Crystal record: HfIr5In4 (P4/mmm)

HfIr5In4 was derived from HfIr5Al4 (P4/mmm) by replacing Al by In.

We optimised the atoms and lattice with plane-wave r2SCAN in VASP, keeping the symmetry. For comparison we relaxed it with PBEsol (VASP), the machine-learned potential PET-OMat-S and OFR2 (VASP).

Computing times, on virtual CPUs of a shared Intel Xeon server
Method | k-points | One run
r2SCAN (VASP) | 11×11×2 | not given
r2SCAN (GPAW) | 11×11×2 | 2.9 min on 8 CPUs
PBEsol (VASP) | 11×11×2 | not given
LAK (VASP) | 11×11×2 | not given
OFR2 (VASP) | 11×11×2 | not given
PET-OMat-S | n/a | under 1 s on 1 CPU
One run is the wall time to compute the 10-atom cell from scratch, at fixed geometry with those k-points, plus any analysis of its bands, orbitals and charges, which differs between methods.

OFR2 is an orbital-free form of r2SCAN, made for metals, which takes the density's Laplacian in place of the kinetic energy density. The density of states is a broadened average over interpolated bands, and can be 20% or more from the value at the Fermi level itself.

Method | Formation energy (eV/atom) | Volume per atom (Å³) | Bulk modulus (GPa) | Density of states at E_F (states/eV per atom)
r2SCAN | −0.375 | 16.96 | n/a | 0.27
PBEsol | −0.273 | 16.67 | n/a | 0.30
PET-OMat-S | −0.269 | 17.33 | 176 | n/a
OFR2 | −0.332 | 16.71 | n/a | 0.29

It has no band gap in r2SCAN, and the states at the Fermi level are mainly Ir d.

At 0 K, PET-OMat-S finds no imaginary vibration in a supercell of 40 atoms.

data_HfIr5In4
_symmetry_space_group_name_H-M 'P4/mmm'
_symmetry_Int_Tables_number 123
_cell_length_a 3.084
_cell_length_b 3.084
_cell_length_c 17.833
_cell_angle_alpha 90
_cell_angle_beta 90
_cell_angle_gamma 90
loop_
_atom_site_label
_atom_site_fract_x
_atom_site_fract_y
_atom_site_fract_z
In1 0 0 0.2025
In2 0 0 0.401
Hf1 0 0 0
Ir1 0.5 0.5 0.5
Ir2 0.5 0.5 0.0973
Ir3 0.5 0.5 0.3011